Relaxed structures: Ta2O5

In Ta2O5, one Ta atom in 8 was replaced by Cr, Fe or Pd. All runs used one cell of 28 atoms, in which the atoms and the lattice relaxed.

Ta2O5 (Cmmm), relaxed in CAM-B3LYP:
{"group": "Cmmm", "cell": {"a": 3.838, "b": 13.048, "c": 3.85}, "sites": [["O", "2b", 0, 0.5, 0], ["O", "4i", 0, 0.1856, 0], ["O", "4j", 0, 0.3519, 0.5], ["Ta", "4i", 0, 0.3546, 0]]}

Cr substituting for Ta in Ta2O5 (Cmmm), 1 in 8, spin-polarized, relaxed in r2SCAN:
28
Lattice="-0.0006 -7.7706 0.0373 1.9624 -3.9164 6.3951 -7.6354 3.8845 0.0362" pbc="T T T"
O -0.939 -3.902 0.75
O -4.784 -0.027 0.839
O -0.94 -0.019 0.838
O -4.78 -3.919 0.9
O -2.838 -5.904 1.284
Ta -2.853 -4.066 1.285
O -6.7 -1.993 1.341
O -2.839 -2.016 1.271
Ta -2.86 -0.18 1.312
Ta -6.673 -0.132 1.357
O -6.704 1.89 1.397
Ta -6.669 -4.011 1.528
O 0.977 -3.961 3.241
O -2.778 -3.919 3.18
O -2.888 -0.032 3.191
O 0.996 -7.749 3.338
O 1.005 -9.585 5.132
Ta -2.817 -7.679 5.11
O -2.836 -5.827 5.148
Ta -2.854 -3.794 5.053
Ta 1.016 -3.585 5.101
O -2.814 -1.946 5.123
Cr 1.009 -7.566 5.19
O 0.988 -5.981 5.202
O -0.889 -7.795 5.545
O -0.888 -3.929 5.544
O -4.745 -7.821 5.614
O -4.759 -3.891 5.555

Cr substituting for Ta in Ta2O5 (Cmmm), 1 in 8, spin-polarized, relaxed in PBEsol:
28
Lattice="-0.0005 -7.7485 0.0318 1.9657 -3.9008 6.3871 -7.6379 3.8735 0.0358" pbc="T T T"
O -0.939 -3.89 0.741
O -4.787 -0.027 0.836
O -0.942 -0.02 0.839
O -4.779 -3.907 0.896
O -2.84 -5.884 1.274
Ta -2.85 -4.03 1.275
O -6.707 -1.984 1.342
O -2.842 -2.008 1.266
Ta -2.862 -0.155 1.307
Ta -6.677 -0.101 1.349
O -6.711 1.888 1.389
Ta -6.67 -3.97 1.516
O -2.772 -3.909 3.172
O 0.983 -3.944 3.235
O -2.894 -0.031 3.189
O 0.998 -7.73 3.334
Ta -2.855 -3.81 5.048
O 1.01 -9.555 5.127
Ta -2.813 -7.685 5.104
O -2.833 -5.814 5.146
Ta 1.019 -3.586 5.098
O -2.81 -1.943 5.123
Cr 1.011 -7.55 5.174
O 0.993 -5.955 5.185
O -0.881 -7.771 5.527
O -4.761 -3.879 5.541
O -0.887 -3.917 5.534
O -4.742 -7.797 5.612

Cr substituting for Ta in Ta2O5 (Cmmm), 1 in 8, spin-polarized, relaxed in r2SCAN+rVV10:
28
Lattice="-0.0004 -7.7497 0.0368 1.9604 -3.9056 6.3841 -7.6207 3.8742 0.0343" pbc="T T T"
O -0.937 -3.89 0.748
O -4.775 -0.025 0.836
O -0.939 -0.02 0.837
O -4.77 -3.91 0.898
O -2.831 -5.892 1.272
Ta -2.846 -4.052 1.28
O -6.689 -1.99 1.325
O -2.835 -2.015 1.265
Ta -2.856 -0.176 1.308
Ta -6.661 -0.124 1.353
O -6.694 1.883 1.394
Ta -6.656 -3.991 1.524
O 0.978 -3.96 3.236
O -2.764 -3.913 3.172
O -2.891 -0.03 3.185
O 0.994 -7.719 3.334
Ta -2.847 -3.792 5.043
O 1.008 -9.556 5.122
Ta -2.81 -7.667 5.101
O -2.831 -5.811 5.147
Ta 1.017 -3.578 5.093
O -2.8 -1.94 5.118
Cr 1.007 -7.54 5.181
O 0.987 -5.953 5.2
O -0.882 -7.773 5.53
O -4.749 -3.876 5.54
O -0.885 -3.923 5.532
O -4.734 -7.807 5.606

Cr substituting for Ta in Ta2O5 (Cmmm), 1 in 8, spin-polarized, relaxed in CAM-B3LYP:
28
Lattice="-0.0007 -7.7926 0.0388 1.9623 -3.9288 6.3909 -7.6306 3.8953 0.0339" pbc="T T T"
O -0.94 -3.913 0.745
O -4.781 -0.031 0.831
O -0.938 -0.023 0.827
O -4.777 -3.93 0.891
O -2.838 -5.922 1.298
Ta -2.853 -4.1 1.289
O -2.838 -2.022 1.283
Ta -2.858 -0.203 1.312
O -6.693 -1.998 1.358
Ta -6.671 -0.16 1.356
O -6.694 1.893 1.403
Ta -6.665 -4.051 1.532
O 0.973 -3.966 3.242
O -2.789 -3.928 3.179
O -2.876 -0.032 3.187
O 0.991 -7.779 3.336
O 1.007 -9.606 5.124
Ta -2.814 -7.669 5.104
O -2.824 -5.839 5.124
Ta -2.855 -3.773 5.05
Ta 1.017 -3.567 5.095
O -2.811 -1.946 5.098
Cr 1.004 -7.584 5.19
O 0.991 -6.039 5.179
O -0.884 -3.933 5.546
O -4.741 -7.832 5.608
O -0.883 -7.816 5.552
O -4.757 -3.902 5.561

Cr substituting for Ta in Ta2O5 (Cmmm), 1 in 8, spin-polarized, relaxed in HSE06:
28
Lattice="-0.0003 -7.7753 0.0378 1.9581 -3.9194 6.3826 -7.6285 3.8871 0.039" pbc="T T T"
O -0.938 -3.905 0.745
O -4.778 -0.03 0.835
O -0.937 -0.022 0.829
O -4.775 -3.922 0.894
O -2.832 -5.906 1.292
Ta -2.854 -4.078 1.287
O -2.832 -2.016 1.277
Ta -2.857 -0.189 1.311
O -6.686 -1.992 1.356
Ta -6.669 -0.146 1.357
O -6.689 1.89 1.402
Ta -6.664 -4.029 1.532
O 0.971 -3.957 3.238
O -2.788 -3.92 3.176
O -2.881 -0.031 3.186
O 0.989 -7.761 3.33
Ta -2.857 -3.78 5.048
O 1.003 -9.582 5.119
Ta -2.816 -7.667 5.102
O -2.831 -5.828 5.126
Ta 1.013 -3.567 5.091
O -2.819 -1.944 5.1
Cr 1.002 -7.574 5.186
O 0.985 -6.017 5.178
O -0.889 -7.801 5.542
O -0.889 -3.924 5.537
O -4.744 -7.816 5.604
O -4.758 -3.895 5.557

Fe substituting for Ta in Ta2O5 (Cmmm), 1 in 8, spin-polarized, relaxed in r2SCAN:
28
Lattice="0 -7.6307 0 2.0355 -3.8154 6.433 -7.6421 3.8154 -0.0285" pbc="T T T"
O -0.955 -3.815 0.678
O -4.807 0 0.773
O -4.797 -3.815 0.854
O -0.956 0 0.857
Ta -2.842 -3.815 1.237
O -2.961 -5.723 1.284
O -6.804 -1.906 1.322
O -2.961 -1.907 1.284
Ta -6.665 0 1.252
Ta -2.845 0 1.297
O -6.804 1.906 1.322
Ta -6.66 -3.815 1.469
O -2.615 -3.815 3.143
O -6.552 0 3.19
O -2.795 0 3.194
O -6.57 -3.815 3.326
Ta -2.763 -3.815 5.009
Ta -2.73 -7.631 5.068
Ta 1.109 -3.815 5.089
O 1.087 -9.439 5.157
Fe 1.091 -7.631 5.175
O 1.087 -5.822 5.157
O -2.738 -5.72 5.16
O -2.738 -1.911 5.16
O -0.795 -7.631 5.542
O -4.691 -3.815 5.5
O -4.654 -7.631 5.581
O -0.812 -3.815 5.558

Fe substituting for Ta in Ta2O5 (Cmmm), 1 in 8, spin-polarized, relaxed in PBEsol:
28
Lattice="0 -7.6273 0 2.0496 -3.8137 6.4226 -7.643 3.8137 -0.0449" pbc="T T T"
O -0.956 -3.814 0.67
O -4.797 -3.814 0.841
O -4.811 0 0.759
O -0.958 0 0.847
Ta -2.836 -3.814 1.225
Ta -6.671 0 1.23
O -2.983 -5.721 1.284
O -6.826 -1.904 1.312
O -2.983 -1.907 1.284
Ta -2.848 0 1.281
O -6.826 1.904 1.312
Ta -6.657 -3.814 1.438
O -2.597 -3.814 3.129
O -2.778 -7.627 3.181
O -6.535 0 3.166
O -6.56 -3.814 3.302
Ta -2.754 -3.814 4.996
O 1.107 -9.438 5.141
Ta -2.707 -7.627 5.055
O 1.107 -5.817 5.141
Ta 1.125 -3.814 5.084
Fe 1.108 -7.627 5.156
O -2.716 -5.718 5.15
O -2.716 -1.909 5.15
O -0.773 -7.627 5.522
O -4.678 -3.814 5.472
O -0.798 -3.814 5.542
O -4.635 -7.627 5.569

Fe substituting for Ta in Ta2O5 (Cmmm), 1 in 8, spin-polarized, relaxed in r2SCAN+rVV10:
28
Lattice="0 -7.614 0 2.0525 -3.807 6.4249 -7.6269 3.807 -0.0535" pbc="T T T"
O -0.956 -3.807 0.667
O -4.803 0 0.75
O -4.791 -3.807 0.837
O -0.961 0 0.847
Ta -2.833 -3.807 1.224
Ta -6.653 0 1.227
O -2.986 -5.71 1.28
O -6.818 -1.901 1.299
O -2.986 -1.904 1.28
Ta -2.843 0 1.283
O -6.818 1.901 1.299
Ta -6.647 -3.807 1.44
O -2.553 -3.807 3.123
O -2.762 -7.614 3.178
O -6.502 0 3.157
O -6.535 -3.807 3.296
Ta -2.697 -7.614 5.049
Ta -2.73 -3.807 4.984
O 1.109 -9.42 5.148
O 1.109 -5.808 5.148
O -2.712 -5.707 5.148
Ta 1.134 -3.807 5.081
O -2.712 -1.907 5.148
Fe 1.115 -7.614 5.162
O -0.768 -7.614 5.524
O -4.66 -3.807 5.463
O -0.788 -3.807 5.542
O -4.62 -7.614 5.561

Fe substituting for Ta in Ta2O5 (Cmmm), 1 in 8, spin-polarized, relaxed in HSE06:
28
Lattice="0 -7.6157 0 2.0153 -3.8079 6.4223 -7.6351 3.8079 -0.0067" pbc="T T T"
O -0.951 -3.808 0.675
O -4.797 0 0.784
O -4.791 -3.808 0.86
O -0.949 0 0.861
Ta -2.848 -3.808 1.242
O -2.931 -5.712 1.29
O -6.771 -1.901 1.348
O -2.931 -1.904 1.29
Ta -6.658 0 1.267
Ta -2.843 0 1.306
O -6.771 1.901 1.348
Ta -6.66 -3.808 1.497
O -2.65 -3.808 3.15
O -6.57 0 3.212
O -2.818 0 3.199
O -6.581 -3.808 3.344
Ta -2.777 -3.808 5.012
O 1.064 -9.407 5.147
Ta -2.754 -7.616 5.072
O 1.064 -5.824 5.147
O -2.759 -5.709 5.145
Ta 1.088 -3.808 5.08
O -2.759 -1.907 5.145
Fe 1.07 -7.616 5.174
O -0.817 -7.616 5.545
O -4.707 -3.808 5.524
O -4.674 -7.616 5.588
O -0.83 -3.808 5.558

Pd substituting for Ta in Ta2O5 (Cmmm), 1 in 8, spin-polarized, relaxed in r2SCAN:
28
Lattice="0 -7.6951 0 2.0017 -3.8476 6.4534 -7.7182 3.8476 0.0342" pbc="T T T"
O -0.957 -3.848 0.778
O -4.836 -3.848 0.887
O -4.819 0 0.854
O -0.962 0 0.869
O -2.895 -5.773 1.301
Ta -2.923 -3.848 1.287
O -6.779 -1.919 1.314
O -2.895 -1.923 1.301
Ta -6.704 0 1.332
Ta -2.874 0 1.336
O -6.779 1.919 1.314
Ta -6.752 -3.848 1.499
O -2.776 -3.848 3.2
O 0.978 -3.848 3.221
O -2.905 0 3.233
O 1.011 -7.695 3.28
Ta -2.848 -7.695 5.113
Ta -2.826 -3.848 5.07
Ta 1.046 -3.848 5.118
O 1.049 -9.613 5.202
Pd 1.039 -7.695 5.249
O -2.826 -5.771 5.185
O 1.049 -5.777 5.202
O -2.826 -1.924 5.185
O -4.765 -7.695 5.632
O -0.93 -7.695 5.613
O -4.718 -3.848 5.613
O -0.89 -3.848 5.604

Pd substituting for Ta in Ta2O5 (Cmmm), 1 in 8, spin-polarized, relaxed in PBEsol:
28
Lattice="0 -7.6948 0 1.9949 -3.8474 6.4339 -7.7192 3.8474 0.0424" pbc="T T T"
O -0.954 -3.847 0.77
O -4.832 -3.847 0.897
O -4.821 0 0.851
O -0.963 0 0.875
O -2.879 -5.772 1.304
Ta -2.923 -3.847 1.282
O -6.781 -1.919 1.312
O -2.879 -1.923 1.304
Ta -6.705 0 1.335
Ta -2.876 0 1.328
O -6.781 1.919 1.312
Ta -6.757 -3.847 1.493
O -2.779 -3.847 3.195
O -6.707 0 3.247
O -2.943 0 3.228
O 0.995 -7.695 3.271
Ta -2.868 -7.695 5.107
Ta -2.836 -3.847 5.067
Ta 1.037 -3.847 5.112
O 1.028 -9.62 5.183
Pd 1.025 -7.695 5.228
O -2.819 -5.771 5.182
O 1.028 -5.769 5.183
O -2.819 -1.924 5.182
O -4.763 -7.695 5.64
O -0.935 -7.695 5.597
O -4.734 -3.847 5.589
O -0.901 -3.847 5.598

Pd substituting for Ta in Ta2O5 (Cmmm), 1 in 8, spin-polarized, relaxed in r2SCAN+rVV10:
28
Lattice="0 -7.6834 0 1.9991 -3.8417 6.4385 -7.7021 3.8417 0.0322" pbc="T T T"
O -0.955 -3.842 0.781
O -4.809 0 0.846
O -4.825 -3.842 0.882
O -0.96 0 0.874
O -2.895 -5.764 1.29
Ta -2.914 -3.842 1.284
O -6.764 -1.918 1.296
O -2.895 -1.92 1.29
Ta -6.692 0 1.329
Ta -2.869 0 1.334
O -6.764 1.918 1.296
Ta -6.738 -3.842 1.494
O -2.759 -3.842 3.191
O 0.98 -3.842 3.211
O -2.906 0 3.226
O 1.011 -7.683 3.277
Ta -2.839 -7.683 5.105
Ta -2.821 -3.842 5.061
Ta 1.046 -3.842 5.108
O 1.047 -9.598 5.198
Pd 1.039 -7.683 5.237
O -2.816 -5.763 5.18
O 1.047 -5.769 5.198
O -2.816 -1.921 5.18
O -4.754 -7.683 5.619
O -0.923 -7.683 5.593
O -4.71 -3.842 5.589
O -0.885 -3.842 5.589

Pd substituting for Ta in Ta2O5 (Cmmm), 1 in 8, spin-polarized, relaxed in CAM-B3LYP:
28
Lattice="0 -7.6783 0 1.9814 -3.8392 6.4573 -7.7007 3.8392 0.0531" pbc="T T T"
O -0.952 -3.839 0.772
O -4.8 0 0.841
O -4.829 -3.839 0.88
O -0.951 0 0.883
O -2.881 -5.759 1.306
Ta -2.922 -3.839 1.306
O -2.881 -1.919 1.306
O -6.734 -1.914 1.356
Ta -6.686 0 1.355
Ta -2.861 0 1.355
O -6.734 1.914 1.356
Ta -6.743 -3.839 1.543
O -2.822 -3.839 3.211
O -2.9 0 3.24
O 0.988 -7.678 3.3
O -6.704 0 3.284
Ta -2.852 -7.678 5.125
Ta -2.852 -3.839 5.087
Ta 1.029 -3.839 5.112
O 1.012 -9.563 5.23
O -2.834 -5.758 5.167
O 1.012 -5.794 5.23
O -2.834 -1.92 5.167
Pd 1.011 -7.678 5.26
O -4.789 -7.678 5.62
O -0.94 -7.678 5.62
O -4.739 -3.839 5.633
O -0.884 -3.839 5.601

Pd substituting for Ta in Ta2O5 (Cmmm), 1 in 8, spin-polarized, relaxed in HSE06:
28
Lattice="0 -7.6758 0 1.9844 -3.8379 6.4443 -7.6997 3.8379 0.0491" pbc="T T T"
O -0.952 -3.838 0.774
O -4.801 0 0.839
O -4.827 -3.838 0.877
O -0.953 0 0.882
O -2.885 -5.758 1.298
Ta -2.92 -3.838 1.298
O -6.736 -1.915 1.34
O -2.885 -1.918 1.298
Ta -6.686 0 1.348
Ta -2.862 0 1.348
O -6.736 1.915 1.34
Ta -6.741 -3.838 1.531
O -2.814 -3.838 3.203
O -2.9 0 3.233
O 0.991 -7.676 3.292
O -6.706 0 3.271
Ta -2.845 -7.676 5.117
Ta -2.851 -3.838 5.077
Ta 1.031 -3.838 5.105
O 1.02 -9.569 5.221
Pd 1.016 -7.676 5.249
O -2.828 -5.757 5.163
O 1.02 -5.783 5.221
O -2.828 -1.919 5.163
O -4.782 -7.676 5.611
O -0.936 -7.676 5.605
O -4.734 -3.838 5.615
O -0.884 -3.838 5.588
